Relaxed structures from a DFT study of interstitial Cl in AlN (P63mc)

They can include metastable forms and reference structures, such as a clean host or a free molecule. Learned potentials proposed many of the starting structures, and made any amorphous part.

A periodic cell (Al78ClN78, atomic moments summing to 0.7 μB), relaxed in r2SCAN:
157
Lattice="10.8748 2.6908 4.9791 6.2141 5.3816 -9.9581 -1.5535 8.0724 9.9581" pbc="T T T"
Al 7.749 6.276 -7.433
N 10.88 6.289 -5.556
N 7.771 6.282 -5.526
N 4.66 6.406 -5.376
Al 4.654 4.495 -5.002
Al 9.328 7.19 -4.968
Al 12.457 7.177 -4.992
Al 7.819 4.497 -4.893
Al 6.243 7.217 -4.906
Cl 16.024 7.461 -3.958
N 4.647 4.491 -3.068
N 9.325 7.195 -3.072
N 12.447 7.167 -3.076
N 14.005 9.84 -3.082
N 7.769 9.879 -3.067
N 10.889 9.86 -3.072
N 7.797 4.503 -3.002
N 6.236 7.189 -3.023
Al 3.097 3.592 -2.492
Al 6.201 3.596 -2.515
Al 4.656 6.283 -2.495
Al 7.781 6.303 -2.458
Al 10.867 6.302 -2.487
Al 6.223 8.971 -2.463
Al 9.325 8.982 -2.474
Al 12.444 8.962 -2.472
Al 13.861 6.22 -2.281
Al 15.514 9.025 -2.28
N 15.427 7.116 -2.015
N 4.763 11.577 -0.847
N 1.51 0.88 -0.57
N 3.091 3.583 -0.581
N 6.188 3.598 -0.614
N 4.649 6.291 -0.582
N 7.76 6.308 -0.575
N 10.851 6.31 -0.592
N 6.21 8.978 -0.566
N 9.314 8.981 -0.573
N 12.426 8.975 -0.564
N 7.76 11.668 -0.57
N 10.855 11.658 -0.588
N 13.96 11.659 -0.607
N 13.855 6.219 -0.384
Al 7.725 4.512 -0.053
Al 3.071 1.789 0.01
Al 4.639 4.494 -0.008
Al 10.911 4.517 -0.036
Al 3.105 7.199 0.009
Al 6.198 7.189 0.01
Al 9.305 7.19 0.02
Al 4.661 9.902 -0.009
Al 7.76 9.876 0.023
Al 10.864 9.871 0.02
Al 6.174 12.532 0.012
Al 12.413 12.536 -0.023
Al 9.307 12.554 0.025
Al 12.372 7.199 0.088
Al 13.95 9.899 0.08
N 7.698 4.534 1.824
N 10.922 4.529 1.84
N 15.537 12.488 1.832
N 3.079 1.795 1.915
N 6.153 1.822 1.853
N 1.555 4.497 1.905
N 4.64 4.501 1.897
N 3.106 7.21 1.911
N 6.194 7.201 1.911
N 9.309 7.177 1.922
N 4.654 9.914 1.919
N 7.764 9.872 1.926
N 10.857 9.865 1.923
N 12.412 12.516 1.863
N 9.323 12.56 1.924
N -0.025 1.809 1.951
N 12.397 7.204 1.97
N 13.949 9.88 1.963
N 6.216 12.536 1.96
Al 9.305 3.751 2.288
Al 12.293 14.291 2.354
Al 3.098 3.594 2.494
Al 6.191 3.606 2.472
Al 1.565 6.287 2.483
Al 4.65 6.293 2.495
Al 7.739 6.301 2.496
Al 10.865 6.291 2.528
Al 3.107 9.003 2.512
Al 6.202 8.987 2.51
Al 9.309 8.97 2.517
Al 12.409 8.986 2.544
Al 10.864 11.649 2.511
Al 7.775 11.664 2.529
Al 13.977 11.668 2.504
Al 9.29 14.359 2.498
Al 4.697 11.627 2.714
Al 13.99 15.264 3.994
N 9.291 3.729 4.123
N 12.381 14.336 4.229
N 0.03 3.606 4.392
N 3.114 3.596 4.395
N 6.219 3.589 4.377
N 1.573 6.283 4.376
N 4.662 6.28 4.398
N 7.757 6.287 4.4
N 10.863 6.279 4.422
N 3.109 8.983 4.42
N 6.218 8.963 4.416
N 9.316 8.974 4.417
N 12.419 8.983 4.433
N 7.795 11.664 4.431
N 10.887 11.669 4.413
N 13.982 11.69 4.4
N 4.763 11.612 4.601
Al 7.783 4.477 4.948
Al 1.568 4.501 4.987
Al 4.67 4.484 4.983
Al 10.823 4.469 4.988
Al 3.114 7.179 4.987
Al 6.213 7.173 4.993
Al 9.313 7.178 4.999
Al 12.422 7.176 4.989
Al 7.764 9.87 5.01
Al 10.869 9.875 5.005
Al 9.336 12.569 5
Al 12.439 12.602 4.975
Al 1.54 9.826 5.064
Al 4.677 9.832 5.067
N 0.052 7.199 6.813
N 3.114 7.169 6.887
N 6.214 7.172 6.897
N 9.318 7.181 6.904
N 1.55 9.841 6.945
N 7.764 9.87 6.92
N 10.868 9.869 6.903
N 9.324 12.569 6.907
N 12.427 12.594 6.886
N 4.659 9.836 6.953
Al 1.565 6.287 7.485
Al 4.659 6.27 7.474
Al 7.764 6.262 7.459
Al 10.888 6.288 7.479
Al 3.097 8.949 7.509
Al -0.014 8.964 7.487
Al 6.218 8.96 7.506
Al 9.317 8.97 7.489
Al 7.78 11.663 7.51
Al 10.883 11.665 7.462
N 10.883 11.656 9.349
N 3.078 8.958 9.394
N 6.208 8.974 9.417
N 9.316 8.965 9.406
N 7.772 11.664 9.427
Al 9.32 7.132 9.916
Al 4.618 9.887 9.924
Al 10.903 9.874 9.915
Al 7.764 9.866 9.973
N 7.76 9.868 11.939
Al 9.449 8.886 12.259

A periodic cell (Al78ClN78, charge -1), relaxed in r2SCAN:
157
Lattice="10.8748 2.6908 4.9791 6.2141 5.3816 -9.9581 -1.5535 8.0724 9.9581" pbc="T T T"
Al 7.616 6.21 -7.661
Al 9.326 7.178 -6.011
N 7.655 6.225 -5.833
N 10.999 6.212 -5.837
N 4.668 6.294 -5.551
Al 4.688 4.501 -4.953
Al 7.781 4.553 -4.973
Al 6.264 7.163 -4.987
Al 12.38 7.152 -4.967
Cl 9.349 7.165 -4.002
N 7.782 4.545 -3.051
N 6.269 7.162 -3.058
N 7.813 9.831 -3.063
N 13.944 9.862 -3.06
N 4.679 4.5 -3.046
N 12.392 7.152 -3.035
N 15.53 7.18 -3.047
N 10.832 9.836 -3.046
Al 6.247 3.612 -2.487
Al 4.689 6.307 -2.476
Al 6.253 8.952 -2.459
Al 12.393 8.951 -2.453
Al 15.505 8.982 -2.477
Al 3.139 3.595 -2.439
Al 13.967 6.287 -2.449
Al 7.779 6.291 -2.238
Al 10.873 6.288 -2.221
Al 9.322 8.963 -2.236
N 9.325 7.18 -1.785
N 6.223 3.568 -0.604
N 4.624 6.313 -0.582
N 4.638 11.654 -0.585
N 7.744 11.669 -0.605
N 10.923 11.681 -0.592
N 14.001 11.666 -0.577
N 1.553 0.902 -0.533
N 3.122 3.589 -0.527
N 14.026 6.286 -0.547
N 6.21 8.977 -0.545
N 12.436 8.972 -0.541
N 7.594 6.191 -0.326
N 11.046 6.189 -0.301
N 9.322 9.174 -0.326
Al 3.115 1.791 0.013
Al 4.71 4.521 -0.033
Al 3.091 7.192 0.035
Al 9.316 7.187 0.01
Al 4.651 9.869 0.032
Al 13.995 9.876 0.02
Al 6.199 12.531 -0.031
Al 9.329 12.501 -0.043
Al 7.75 4.44 0.095
Al 10.908 4.432 0.106
Al 6.152 7.191 0.105
Al 12.499 7.187 0.109
Al 7.732 9.915 0.102
Al 10.915 9.918 0.096
N -0.076 1.831 1.825
N 1.491 4.529 1.825
N 4.721 4.533 1.842
N 6.197 12.499 1.842
N 9.331 12.483 1.833
N 3.096 7.177 1.938
N 9.316 7.186 1.937
N 4.639 9.868 1.936
N 14.005 9.886 1.917
N 15.564 12.542 1.917
N 12.439 12.566 1.919
N 3.109 1.794 1.963
N 7.774 4.447 1.98
N 10.881 4.435 1.997
N 6.178 7.211 1.994
N 12.482 7.204 2.001
N 7.726 9.888 1.99
N 10.921 9.887 1.982
Al 3.104 3.756 2.291
Al 9.467 14.264 2.296
Al 10.879 6.284 2.447
Al 6.209 3.578 2.51
Al 9.316 3.557 2.536
Al 1.529 6.294 2.506
Al 4.655 6.29 2.541
Al 7.761 6.279 2.478
Al 3.094 8.972 2.53
Al 9.323 8.986 2.479
Al 12.46 8.998 2.54
Al 4.65 11.654 2.523
Al 7.763 11.677 2.514
Al 10.889 11.665 2.534
Al 13.997 11.67 2.515
Al 12.448 14.356 2.513
Al 6.192 8.989 2.561
N 3.106 3.718 4.121
N 0.022 3.581 4.378
N 6.177 3.569 4.408
N 9.293 3.569 4.417
N 1.554 6.266 4.411
N 4.656 6.269 4.434
N 7.757 6.27 4.4
N 10.857 6.295 4.357
N 3.109 8.969 4.431
N 9.312 8.992 4.402
N 12.423 9.004 4.421
N 4.681 11.666 4.424
N 7.773 11.708 4.411
N 10.868 11.681 4.43
N 13.973 11.675 4.417
N 12.423 14.36 4.416
N 6.21 8.985 4.45
Al 10.829 4.513 4.925
Al 12.394 7.202 4.926
Al 1.598 4.448 4.969
Al 4.609 4.449 4.99
Al 7.734 4.476 4.99
Al 3.105 7.169 5.006
Al 6.214 7.172 4.992
Al 9.306 7.19 4.964
Al 1.553 9.872 5.015
Al 4.659 9.878 5.018
Al 7.771 9.904 4.994
Al 10.859 9.887 4.998
Al 9.321 12.623 4.996
Al 12.42 12.57 5.015
Al 13.969 15.244 5.013
N 0.011 7.161 6.906
N 3.112 7.174 6.908
N 6.215 7.177 6.889
N 9.303 7.192 6.878
N 1.558 9.869 6.929
N 4.662 9.875 6.913
N 7.771 9.903 6.898
N 10.861 9.891 6.902
N 9.325 12.616 6.925
N 12.425 12.565 6.917
Al 1.564 6.244 7.468
Al 4.672 6.258 7.474
Al 7.761 6.28 7.477
Al 10.858 6.291 7.45
Al 0.014 8.951 7.515
Al 3.116 8.965 7.492
Al 6.23 8.975 7.463
Al 9.313 8.984 7.48
Al 7.774 11.706 7.502
Al 10.86 11.682 7.504
N 3.11 8.956 9.408
N 6.244 8.967 9.357
N 9.332 8.959 9.384
N 10.895 11.628 9.409
N 7.777 11.664 9.415
Al 4.697 9.867 9.912
Al 6.24 7.189 9.969
Al 9.349 7.162 9.972
Al 10.887 9.845 9.982
Al 7.783 9.863 9.969
N 4.727 9.888 11.787
N 7.785 9.848 11.87
Al 9.329 8.951 12.458

A periodic cell (Al78ClN78, charge -1), relaxed in r2SCAN:
157
Lattice="10.8748 2.6908 4.9791 6.2141 5.3816 -9.9581 -1.5535 8.0724 9.9581" pbc="T T T"
Al 7.755 6.272 -7.483
N 7.751 6.264 -5.56
N 10.851 6.286 -5.602
N 4.652 6.267 -5.524
Al 4.6 4.446 -4.968
Al 7.727 4.47 -4.97
Al 6.21 7.169 -4.967
Al 9.3 7.181 -4.997
Al 12.386 7.198 -5.04
N 12.356 7.219 -3.165
N 7.731 4.477 -3.061
N 6.213 7.176 -3.071
N 9.3 7.187 -3.082
N 15.595 7.219 -3.144
N 7.768 9.899 -3.063
N 10.856 9.886 -3.06
N 4.619 4.461 -3.04
N 13.967 9.862 -3.045
Al 13.971 6.448 -2.706
Al 6.179 3.567 -2.455
Al 4.671 6.258 -2.485
Al 7.759 6.276 -2.483
Al 10.854 6.289 -2.509
Al 6.228 8.971 -2.496
Al 9.31 8.98 -2.481
Al 12.399 8.98 -2.476
Al 15.524 8.974 -2.437
Al 3.099 3.565 -2.25
N 3.074 1.768 -1.798
N 13.965 6.433 -0.883
N 4.706 6.295 -0.593
N 7.785 6.28 -0.58
N 10.892 6.271 -0.603
N 6.241 8.962 -0.604
N 9.328 8.957 -0.576
N 12.422 8.962 -0.571
N 4.666 11.633 -0.609
N 10.89 11.63 -0.553
N 13.982 11.658 -0.552
N 6.223 3.585 -0.543
N 7.772 11.661 -0.545
N 1.363 0.795 -0.315
N 3.108 3.776 -0.339
Al 3.094 1.795 0.002
Al 7.782 4.49 0.015
Al 10.93 4.475 -0.005
Al 3.111 7.112 -0.049
Al 12.465 7.146 -0.018
Al 6.237 7.184 0.01
Al 9.344 7.16 0.011
Al 10.881 9.847 0.022
Al 4.693 9.86 -0.049
Al 7.778 9.858 0.011
Al 13.976 9.858 0.024
Al 12.426 12.559 0.034
Al 4.698 4.529 0.087
Al 6.19 12.499 0.1
Al 9.35 12.504 0.101
N 3.112 7.089 1.825
N 4.723 9.881 1.825
N 3.096 1.796 1.932
N 7.789 4.5 1.912
N 10.93 4.466 1.919
N 12.467 7.138 1.91
N 6.222 7.18 1.917
N 9.347 7.156 1.915
N 7.782 9.843 1.911
N 10.881 9.85 1.924
N 13.982 9.861 1.928
N 12.43 12.556 1.947
N 15.534 12.561 1.93
N -0.043 1.826 1.996
N 6.263 1.816 1.997
N 1.511 4.498 1.983
N 4.701 4.497 1.974
N 6.216 12.51 1.984
N 9.324 12.504 1.992
Al 3.25 8.87 2.285
Al 9.319 14.35 2.446
Al 3.106 3.595 2.476
Al 6.243 3.612 2.533
Al 9.344 3.612 2.499
Al 1.547 6.286 2.511
Al 4.672 6.275 2.528
Al 7.78 6.284 2.512
Al 10.911 6.258 2.519
Al 9.326 8.948 2.5
Al 12.434 8.931 2.486
Al 6.229 8.97 2.513
Al 4.649 11.642 2.51
Al 7.761 11.624 2.537
Al 10.885 11.638 2.532
Al 13.987 11.652 2.51
Al 12.457 14.354 2.536
N 3.237 8.876 4.106
N -0.007 3.599 4.447
N 3.095 3.601 4.399
N 6.205 3.616 4.413
N 9.279 3.618 4.392
N 1.558 6.315 4.407
N 4.656 6.287 4.424
N 7.757 6.288 4.415
N 10.869 6.279 4.432
N 6.207 8.974 4.416
N 9.299 8.96 4.395
N 12.4 8.97 4.372
N 4.614 11.632 4.408
N 7.737 11.637 4.42
N 13.981 11.641 4.426
N 10.871 11.661 4.442
N 12.439 14.349 4.449
Al 9.275 12.578 4.931
Al 14.03 15.28 4.941
Al 1.555 4.514 4.992
Al 4.643 4.497 4.995
Al 7.746 4.496 5.01
Al 3.109 7.226 4.989
Al 6.204 7.183 5.012
Al 9.31 7.173 5.008
Al 4.606 9.832 4.994
Al 10.859 9.838 4.951
Al 7.753 9.857 5.012
Al 12.433 12.55 4.99
Al 10.802 4.495 5.088
Al 12.394 7.214 5.074
Cl 1.753 9.977 5.951
N 10.857 9.812 6.829
N 9.252 12.585 6.813
N 0.014 7.234 6.904
N 3.106 7.228 6.918
N 6.209 7.178 6.915
N 9.298 7.173 6.913
N 4.63 9.837 6.93
N 7.762 9.866 6.911
N 12.429 12.554 6.941
Al 10.731 11.592 7.302
Al 1.558 6.32 7.5
Al 4.643 6.296 7.499
Al 7.753 6.276 7.506
Al 10.851 6.294 7.538
Al 6.2 8.972 7.51
Al 9.309 8.959 7.499
Al 7.736 11.668 7.48
Al -0.018 8.96 7.738
Al 3.094 8.971 7.728
Al 12.454 12.573 8.928
N 10.801 11.624 9.142
N 6.26 8.972 9.412
N 9.346 8.976 9.401
N 7.783 11.672 9.385
N 3.271 8.881 9.647
Al 9.319 7.184 9.993
Al 7.796 9.879 9.983
Al 10.895 9.932 9.966
Al 4.729 9.871 10.062
N 7.785 9.877 11.89
Al 9.351 8.986 12.446

A periodic cell (Al78ClN78, atomic moments summing to 0.7 μB), relaxed in r2SCAN:
157
Lattice="10.8748 2.6908 4.9791 6.2141 5.3816 -9.9581 -1.5535 8.0724 9.9581" pbc="T T T"
Al 7.621 6.21 -7.648
Al 9.327 7.175 -6.007
N 7.679 6.244 -5.802
N 10.995 6.214 -5.838
N 4.664 6.288 -5.56
Al 4.678 4.496 -4.961
Al 7.777 4.544 -4.984
Al 6.249 7.167 -5
Al 12.397 7.152 -4.982
Cl 9.489 7.065 -3.952
N 4.672 4.495 -3.054
N 7.779 4.541 -3.059
N 6.255 7.165 -3.073
N 15.533 7.176 -3.056
N 7.8 9.836 -3.077
N 10.834 9.838 -3.056
N 13.947 9.861 -3.066
N 12.404 7.155 -3.043
Al 6.236 3.603 -2.494
Al 4.671 6.3 -2.487
Al 13.978 6.282 -2.459
Al 6.237 8.958 -2.47
Al 12.403 8.955 -2.461
Al 15.505 8.977 -2.485
Al 3.13 3.591 -2.45
Al 7.699 6.258 -2.258
Al 10.919 6.26 -2.256
Al 9.31 9.05 -2.257
N 9.273 7.213 -1.956
N 6.226 3.583 -0.607
N 4.642 6.308 -0.59
N 14.009 6.282 -0.556
N 6.215 8.972 -0.559
N 12.43 8.966 -0.553
N 4.643 11.653 -0.593
N 7.752 11.655 -0.61
N 10.911 11.666 -0.598
N 13.994 11.663 -0.583
N 1.553 0.9 -0.542
N 3.118 3.591 -0.538
N 7.649 6.219 -0.365
N 10.982 6.224 -0.365
N 9.323 9.112 -0.365
Al 3.111 1.794 0.007
Al 4.7 4.516 -0.032
Al 3.097 7.189 0.024
Al 9.317 7.185 0.012
Al 4.653 9.868 0.02
Al 13.991 9.874 0.011
Al 6.203 12.529 -0.034
Al 9.328 12.506 -0.047
Al 7.757 4.445 0.087
Al 10.896 4.444 0.091
Al 6.163 7.193 0.095
Al 12.483 7.185 0.093
Al 7.732 9.902 0.093
Al 10.914 9.906 0.087
N -0.071 1.826 1.834
N 1.497 4.527 1.836
N 4.712 4.529 1.847
N 6.2 12.502 1.844
N 9.33 12.485 1.83
N 3.099 7.177 1.926
N 9.315 7.185 1.93
N 4.645 9.863 1.923
N 13.996 9.883 1.908
N 15.556 12.545 1.906
N 12.433 12.566 1.909
N 3.105 1.795 1.966
N 7.77 4.459 1.968
N 10.879 4.452 1.978
N 6.187 7.205 1.978
N 12.466 7.194 1.98
N 7.736 9.883 1.975
N 10.908 9.879 1.968
Al 3.102 3.749 2.308
Al 9.461 14.269 2.285
Al 6.209 3.58 2.505
Al 9.316 3.563 2.526
Al 1.532 6.297 2.5
Al 4.656 6.292 2.531
Al 7.763 6.281 2.491
Al 10.872 6.286 2.468
Al 3.098 8.97 2.52
Al 9.321 8.981 2.492
Al 12.453 8.991 2.529
Al 4.651 11.648 2.511
Al 7.765 11.674 2.508
Al 10.888 11.662 2.523
Al 13.99 11.67 2.504
Al 12.447 14.356 2.503
Al 6.196 8.987 2.551
N 3.098 3.681 4.157
N 0.013 3.583 4.377
N 6.179 3.569 4.405
N 9.296 3.571 4.41
N 1.553 6.271 4.405
N 4.653 6.268 4.425
N 7.758 6.271 4.4
N 10.857 6.293 4.367
N 3.106 8.971 4.421
N 6.209 8.982 4.44
N 9.313 8.986 4.403
N 12.427 8.997 4.412
N 4.676 11.666 4.415
N 7.773 11.703 4.407
N 10.872 11.673 4.419
N 13.977 11.669 4.406
N 12.427 14.355 4.406
Al 10.833 4.507 4.932
Al 12.396 7.2 4.934
Al 1.583 4.458 4.956
Al 4.613 4.453 4.978
Al 7.739 4.476 4.987
Al 3.104 7.173 4.998
Al 6.213 7.172 4.987
Al 9.306 7.187 4.972
Al 1.555 9.869 5.01
Al 4.658 9.875 5.008
Al 7.77 9.897 4.99
Al 10.863 9.88 4.994
Al 9.328 12.607 4.982
Al 12.425 12.565 5.004
Al 13.973 15.242 5.001
N 0.006 7.168 6.898
N 3.11 7.175 6.904
N 6.215 7.176 6.882
N 9.304 7.189 6.878
N 1.558 9.868 6.92
N 4.661 9.872 6.906
N 7.77 9.898 6.892
N 10.863 9.886 6.896
N 9.328 12.599 6.919
N 12.427 12.562 6.907
Al 1.555 6.259 7.458
Al 4.674 6.268 7.466
Al 7.762 6.279 7.473
Al 10.856 6.292 7.45
Al 0.011 8.957 7.505
Al 3.113 8.967 7.49
Al 6.229 8.971 7.46
Al 9.314 8.98 7.475
Al 7.773 11.692 7.495
Al 10.869 11.671 7.497
N 3.11 8.96 9.409
N 6.24 8.967 9.352
N 9.329 8.966 9.378
N 10.886 11.646 9.402
N 7.773 11.669 9.404
Al 4.699 9.873 9.909
Al 6.232 7.185 9.961
Al 9.338 7.169 9.961
Al 7.78 9.864 9.964
Al 10.882 9.855 9.974
N 4.724 9.89 11.784
N 7.782 9.855 11.863
Al 9.324 8.956 12.45

A periodic cell (Al32ClN32, charge +1), relaxed in HSE06:
65
Lattice="7.7677 2.6908 -4.9791 -1.5535 8.0724 -4.9791 7.7677 2.6908 4.9791" pbc="T T T"
N 4.633 9.88 -8.021
N 7.674 9.935 -8.043
Al 3.106 8.954 -7.435
Al 6.174 8.989 -7.418
N 7.664 6.269 -5.718
N 9.276 9.059 -5.719
N 4.64 6.286 -5.535
N 3.104 8.979 -5.541
N 6.199 8.976 -5.524
N 10.881 11.641 -5.522
Al 7.765 4.545 -4.96
Al 6.207 7.181 -4.965
Al 10.818 9.835 -4.96
Al 7.759 9.866 -4.966
Al 4.719 4.517 -4.922
Al -0.077 7.235 -4.928
Al 3.131 7.215 -4.929
Al 4.649 9.871 -4.94
Al 12.413 12.562 -4.936
Cl 9.803 6.894 -3.898
N 4.709 4.518 -3.06
N 3.142 7.209 -3.064
N 13.874 9.908 -3.063
N 10.902 4.481 -3.005
N 7.763 4.552 -3.035
N 6.208 7.174 -3.043
N 12.444 7.151 -3.005
N 10.812 9.832 -3.036
N 4.66 9.865 -3.043
N 7.763 9.868 -3.044
N 1.516 4.504 -2.948
Al 3.2 3.531 -2.64
Al 1.518 6.45 -2.627
Al 6.223 3.592 -2.455
Al 6.207 8.971 -2.465
Al 9.305 3.634 -2.447
Al 4.644 6.285 -2.449
N 9.214 7.235 -2.356
Al 3.134 8.965 -2.435
Al 12.378 8.957 -2.446
Al 7.622 6.248 -2.27
Al 9.272 9.107 -2.271
Al 11.028 6.188 -2.207
Al 1.469 4.53 -0.978
N 3.153 3.559 -0.762
N 1.542 0.94 -0.552
N 6.204 3.583 -0.561
N 9.302 3.598 -0.558
N 4.615 6.263 -0.552
N 6.192 8.978 -0.569
N 14 6.278 -0.541
N 7.69 6.268 -0.386
N 10.914 6.253 -0.353
N 9.29 9.037 -0.387
Al 3.112 1.81 0.017
Al 4.648 4.468 0.018
Al 9.297 7.186 0.038
Al 7.746 4.44 0.051
Al 10.873 4.413 0.058
Al 6.121 7.208 0.053
N 7.755 4.433 1.916
N 10.869 4.423 1.919
Al 7.6 6.218 2.354
Al 6.229 3.564 2.546
Al 9.306 3.594 2.53

A periodic cell (Al32ClN32, net moment 1 μB), relaxed in HSE06:
65
Lattice="7.7677 2.6908 -4.9791 -1.5535 8.0724 -4.9791 7.7677 2.6908 4.9791" pbc="T T T"
Cl 5.145 10.127 -8.939
N 7.797 9.842 -8.007
Al 3.016 8.929 -7.256
Al 6.283 8.934 -7.25
N 4.593 9.819 -6.989
N 10.844 11.654 -5.755
N 4.671 6.293 -5.57
N 7.811 6.263 -5.564
N 9.386 8.975 -5.551
N 3.007 8.922 -5.33
N 6.337 8.925 -5.327
Al 7.728 4.457 -4.993
Al 6.254 7.104 -4.96
Al 9.336 7.188 -4.969
Al 4.673 9.878 -5.017
Al 7.874 9.902 -4.957
Al 10.915 9.938 -4.997
Al 3.107 7.114 -4.937
N 1.589 4.487 -3.071
N 4.709 4.459 -3.07
N 10.804 4.535 -3.077
N 3.128 7.105 -3.077
N 6.237 7.089 -3.106
N 9.321 7.199 -3.073
N 12.348 7.258 -3.103
N 7.868 9.923 -3.097
N 10.897 9.932 -3.07
N 14.008 9.911 -3.064
N 7.749 4.487 -3.032
N 4.668 9.88 -3.006
Al 2.997 8.913 -2.678
Al 6.36 8.902 -2.73
Al 0.039 3.612 -2.478
Al 3.139 3.586 -2.495
Al 9.306 3.586 -2.473
Al 1.585 6.258 -2.459
Al 4.688 6.263 -2.48
Al 7.795 6.275 -2.469
Al 10.864 6.308 -2.465
Al 9.361 8.983 -2.481
Al 12.437 9.024 -2.484
Al 6.21 3.649 -2.272
Al 4.687 9.882 -1.024
N 13.97 6.416 -0.869
N 6.338 8.9 -0.869
N 1.528 0.885 -0.577
N 3.116 3.596 -0.598
N 9.356 3.603 -0.584
N 4.682 6.326 -0.589
N 7.805 6.308 -0.58
N 10.898 6.289 -0.57
N 9.337 8.964 -0.586
N 6.229 3.713 -0.35
Al 3.03 1.825 0.038
Al 7.849 4.548 0.02
Al 10.937 4.488 -0.017
Al 4.612 4.56 0.02
Al 6.245 7.223 -0.034
Al 9.347 7.186 0.013
Al 12.474 7.167 -0.034
Al 7.75 9.84 -0.016
N 7.856 4.547 1.877
N 10.925 4.482 1.912
Al 6.215 3.757 2.248
Al 9.344 3.61 2.502

A periodic cell (Al32ClN32, charge -1), relaxed in HSE06:
65
Lattice="7.7677 2.6908 -4.9791 -1.5535 8.0724 -4.9791 7.7677 2.6908 4.9791" pbc="T T T"
Cl 5.296 10.221 -9.028
N 7.807 9.843 -7.996
Al 6.228 8.973 -7.253
Al 3.068 8.957 -7.209
N 4.611 9.823 -6.871
N 10.86 11.664 -5.757
N 4.655 6.301 -5.57
N 7.814 6.251 -5.564
N 9.399 8.976 -5.542
N 2.94 8.89 -5.265
N 6.366 8.904 -5.291
Al 7.704 4.434 -4.994
Al 6.254 7.093 -4.971
Al 9.33 7.188 -4.966
Al 4.643 9.858 -5.044
Al 7.879 9.899 -4.959
Al 10.923 9.95 -4.99
Al 3.083 7.102 -4.921
N 4.717 4.443 -3.073
N 1.587 4.485 -3.065
N 10.795 4.548 -3.062
N 3.13 7.088 -3.061
N 6.232 7.062 -3.121
N 9.313 7.209 -3.07
N 12.322 7.272 -3.117
N 7.877 9.932 -3.101
N 14.005 9.92 -3.068
N 10.897 9.95 -3.061
N 7.753 4.495 -3.017
N 4.667 9.877 -3.009
Al 6.362 8.888 -2.786
Al 2.999 8.913 -2.702
Al 0.031 3.613 -2.475
Al 3.143 3.58 -2.496
Al 9.307 3.587 -2.465
Al 4.692 6.245 -2.481
Al 7.79 6.274 -2.465
Al 10.856 6.317 -2.461
Al 9.361 8.996 -2.474
Al 12.433 9.033 -2.485
Al 1.582 6.257 -2.448
Al 6.218 3.575 -2.277
Al 4.713 9.895 -1.032
N 13.941 6.459 -0.93
N 6.362 8.854 -0.932
N 1.51 0.883 -0.586
N 3.107 3.589 -0.599
N 9.365 3.603 -0.578
N 4.679 6.328 -0.592
N 7.809 6.301 -0.577
N 10.892 6.291 -0.565
N 9.322 8.95 -0.58
N 6.222 3.738 -0.311
Al 7.849 4.543 0.018
Al 10.95 4.488 -0.011
Al 4.602 4.564 0.011
Al 6.246 7.22 -0.044
Al 9.34 7.181 0.019
Al 12.472 7.171 -0.044
Al 7.723 9.835 -0.021
Al 3.001 1.817 0.051
N 10.944 4.479 1.919
N 7.869 4.551 1.873
Al 6.205 3.764 2.192
Al 9.356 3.614 2.5

A periodic cell (Al32ClN32, charge +1), relaxed in DD-RSH-CAM:
65
Lattice="7.7677 2.6908 -4.9791 -1.5535 8.0724 -4.9791 7.7677 2.6908 4.9791" pbc="T T T"
N 4.633 9.879 -8.022
N 7.681 9.933 -8.043
Al 3.107 8.955 -7.434
Al 6.175 8.99 -7.423
N 7.669 6.27 -5.717
N 9.277 9.055 -5.716
N 4.64 6.285 -5.534
N 3.102 8.978 -5.54
N 6.199 8.974 -5.528
N 10.878 11.644 -5.522
Al 7.763 4.543 -4.961
Al 6.208 7.18 -4.967
Al 10.82 9.837 -4.961
Al 7.757 9.864 -4.967
Al 4.715 4.515 -4.917
Al -0.075 7.232 -4.926
Al 3.13 7.213 -4.928
Al 4.65 9.87 -4.943
Al 12.413 12.564 -4.937
Cl 9.787 6.904 -3.893
N 4.709 4.516 -3.058
N 3.139 7.206 -3.065
N 13.878 9.905 -3.065
N 10.903 4.474 -2.999
N 7.764 4.552 -3.034
N 6.204 7.175 -3.042
N 12.449 7.153 -2.999
N 10.812 9.833 -3.033
N 4.659 9.864 -3.045
N 7.761 9.872 -3.042
N 1.518 4.502 -2.939
Al 3.205 3.528 -2.629
Al 1.521 6.449 -2.617
Al 6.225 3.591 -2.455
Al 6.206 8.972 -2.464
Al 9.303 3.63 -2.444
Al 4.643 6.284 -2.449
N 9.204 7.24 -2.379
Al 3.136 8.96 -2.436
Al 12.38 8.961 -2.444
Al 7.619 6.25 -2.275
Al 9.269 9.108 -2.275
Al 11.031 6.186 -2.22
Al 1.478 4.526 -0.969
N 3.157 3.556 -0.763
N 1.542 0.937 -0.551
N 6.201 3.584 -0.561
N 9.303 3.598 -0.554
N 4.617 6.265 -0.551
N 6.192 8.98 -0.568
N 13.995 6.28 -0.543
N 7.693 6.268 -0.394
N 10.912 6.255 -0.372
N 9.29 9.035 -0.394
Al 3.109 1.812 0.019
Al 4.644 4.47 0.019
Al 9.298 7.187 0.042
Al 7.744 4.442 0.05
Al 10.873 4.419 0.061
Al 6.126 7.208 0.052
N 7.755 4.438 1.913
N 10.869 4.423 1.921
Al 7.601 6.218 2.361
Al 6.234 3.563 2.542
Al 9.305 3.596 2.53
